Tetragonal Ru2Rh4InGa5 from first principles

This crystal was modelled from RuRh2Ga3 (P4/mmm) by replacing 16.7% of the Ga by In in an ordered pattern.

r2SCAN: meta-GGA DFT, gave the structure
HISS: hybrid DFT, relaxed for itself
PBEsol: plane-wave DFT, relaxed for itself
PET-OMat-S: machine-learned potential, relaxed for itself

Computing times, on virtual CPUs of a shared AMD EPYC server
Method | k-points | One run
r2SCAN | 7×7×7 | 87 s on 1 CPU
PBEsol | 7×7×7 | 41 s on 1 CPU
HISS | 7×7×7 | 50 s on 12 CPUs
PET-OMat-S | n/a | under 1 s on 1 CPU
One run is the wall time to compute the 12-atom cell from scratch, at fixed geometry with those k-points, plus any analysis of its bands, orbitals and charges, which differs between methods.

HISS tends to make a metal's bands too wide and its moments too large, so a GGA is often nearer to measurement. HISS is a doubly range-separated hybrid on PBE, with exact exchange only at middle range. The density of states is a broadened average over interpolated bands, and can be 20% or more from the value at the Fermi level itself.

The crystal is tetragonal, I4/mmm (No. 139), with a = 4.298 Å, c = 18.174 Å. Its sites are In 2b (0, 0, 1/2); Ga 2a (0, 0, 0), 4e (0, 0, 0.3283), 4e (0, 0, 0.1710); Ru 4d (0, 1/2, 1/4); Rh 8g (0, 1/2, 0.0874).

At 0 K, r2SCAN finds no imaginary vibration at the zone centre. Its r2SCAN energy of mixing from RuRh2Ga3 and RuRh2In3 in the P4/mmm structure is +23 meV/atom.

Property | r2SCAN | HISS | PBEsol | PET-OMat-S
Formation energy (eV/atom) | −0.565 | n/a | −0.531 | −0.487
Volume per atom (Å³) | 13.99 | 13.72 | 13.86 | 14.46
Bulk modulus (GPa) | n/a | n/a | 209 | 177
Density of states within 0.4 eV of E_F (states/eV per atom) | 0.31 | 0.16 | 0.36 | n/a
Shear modulus (GPa) | n/a | n/a | 84 | 71
Debye temperature from elasticity (K) | n/a | n/a | 389 | 360

It has no band gap in r2SCAN, and the states at the Fermi level are mainly Rh d and Ru d. It has none in HISS either.